Relaxed structures: Ru2Ir

In Ru2Ir, every Ru atom was replaced by Co, Ni or Mo. Each began in the structure of Ru2Ir, and the atoms and the lattice relaxed within its symmetry.

Ru2Ir (P-6m2), relaxed in PBEsol (our DFT code):
{"group": "P-6m2", "cell": {"a": 2.702, "c": 12.873}, "sites": [["Ir", "2g", 0, 0, 0.3324], ["Ru", "1a", 0, 0, 0], ["Ru", "1d", "1/3", "2/3", 0.5], ["Ru", "2h", "1/3", "2/3", 0.1632]]}

Ru2Ir (P-6m2), relaxed in optB88-vdW (VASP):
{"group": "P-6m2", "cell": {"a": 2.737, "c": 13.032}, "sites": [["Ir", "2g", 0, 0, 0.3323], ["Ru", "1a", 0, 0, 0], ["Ru", "1d", "1/3", "2/3", 0.5], ["Ru", "2h", "1/3", "2/3", 0.1628]]}

Ru2Ir (P-6m2), relaxed in HSE06 (our DFT code):
{"group": "P-6m2", "cell": {"a": 2.698, "c": 12.806}, "sites": [["Ir", "2g", 0, 0, 0.3325], ["Ru", "1a", 0, 0, 0], ["Ru", "1d", "1/3", "2/3", 0.5], ["Ru", "2h", "1/3", "2/3", 0.1627]]}

Ru2Ir (P-6m2), relaxed in HISS (our DFT code):
{"group": "P-6m2", "cell": {"a": 2.686, "c": 12.744}, "sites": [["Ir", "2g", 0, 0, 0.3325], ["Ru", "1a", 0, 0, 0], ["Ru", "1d", "1/3", "2/3", 0.5], ["Ru", "2h", "1/3", "2/3", 0.1626]]}

Co2Ir (P-6m2), spin-polarized, not the ground state, relaxed in optB88-vdW (VASP):
{"group": "P-6m2", "cell": {"a": 2.644, "c": 12.252}, "sites": [["Co", "1a", 0, 0, 0], ["Co", "1d", "1/3", "2/3", 0.5], ["Co", "2h", "1/3", "2/3", 0.1565], ["Ir", "2g", 0, 0, 0.3293]]}

Ni2Ir (P-6m2), spin-polarized, relaxed in optB88-vdW (VASP):
{"group": "P-6m2", "cell": {"a": 2.661, "c": 12.177}, "sites": [["Ir", "2g", 0, 0, 0.3286], ["Ni", "1a", 0, 0, 0], ["Ni", "1d", "1/3", "2/3", 0.5], ["Ni", "2h", "1/3", "2/3", 0.1583]]}

Ni2Ir (P-6m2), spin-polarized, relaxed in r2SCAN (our DFT code) (doubtful):
{"group": "P-6m2", "cell": {"a": 2.627, "c": 12.245}, "sites": [["Ir", "2g", 0, 0, 0.3278], ["Ni", "1a", 0, 0, 0], ["Ni", "1d", "1/3", "2/3", 0.5], ["Ni", "2h", "1/3", "2/3", 0.1571]]}

Ni2Ir (P-6m2), spin-polarized, relaxed in HSE06 (our DFT code) (doubtful):
{"group": "P-6m2", "cell": {"a": 2.645, "c": 12.504}, "sites": [["Ir", "2g", 0, 0, 0.3287], ["Ni", "1a", 0, 0, 0], ["Ni", "1d", "1/3", "2/3", 0.5], ["Ni", "2h", "1/3", "2/3", 0.1616]]}

Mo2Ir (P-6m2), unstable to distortion according to a learned potential, relaxed in PBEsol (our DFT code):
{"group": "P-6m2", "cell": {"a": 2.748, "c": 13.669}, "sites": [["Ir", "2g", 0, 0, 0.3389], ["Mo", "1a", 0, 0, 0], ["Mo", "1d", "1/3", "2/3", 0.5], ["Mo", "2h", "1/3", "2/3", 0.1758]]}

Mo2Ir (P-6m2), unstable to distortion according to a learned potential, relaxed in optB88-vdW (VASP):
{"group": "P-6m2", "cell": {"a": 2.781, "c": 13.818}, "sites": [["Ir", "2g", 0, 0, 0.3389], ["Mo", "1a", 0, 0, 0], ["Mo", "1d", "1/3", "2/3", 0.5], ["Mo", "2h", "1/3", "2/3", 0.1754]]}

Mo2Ir (P-6m2), unstable to distortion according to a learned potential, relaxed in r2SCAN (our DFT code):
{"group": "P-6m2", "cell": {"a": 2.757, "c": 13.807}, "sites": [["Ir", "2g", 0, 0, 0.3396], ["Mo", "1a", 0, 0, 0], ["Mo", "1d", "1/3", "2/3", 0.5], ["Mo", "2h", "1/3", "2/3", 0.1769]]}

Co2Ir (P-6m2), held on the lattice of Ru2Ir, spin-polarized, relaxed in PBEsol (our DFT code):
{"group": "P-6m2", "cell": {"a": 2.702, "c": 12.873}, "sites": [["Co", "1a", 0, 0, 0], ["Co", "1d", "1/3", "2/3", 0.5], ["Co", "2h", "1/3", "2/3", 0.1594], ["Ir", "2g", 0, 0, 0.3301]]}

Co2Ir (P-6m2), held on the lattice of Ru2Ir, spin-polarized, relaxed in optB88-vdW (VASP):
{"group": "P-6m2", "cell": {"a": 2.737, "c": 13.032}, "sites": [["Co", "1a", 0, 0, 0], ["Co", "1d", "1/3", "2/3", 0.5], ["Co", "2h", "1/3", "2/3", 0.1582], ["Ir", "2g", 0, 0, 0.3299]]}

Co2Ir (P-6m2), held on the lattice of Ru2Ir, spin-polarized, relaxed in r2SCAN (our DFT code):
{"group": "P-6m2", "cell": {"a": 2.713, "c": 12.921}, "sites": [["Co", "1a", 0, 0, 0], ["Co", "1d", "1/3", "2/3", 0.5], ["Co", "2h", "1/3", "2/3", 0.1577], ["Ir", "2g", 0, 0, 0.3324]]}
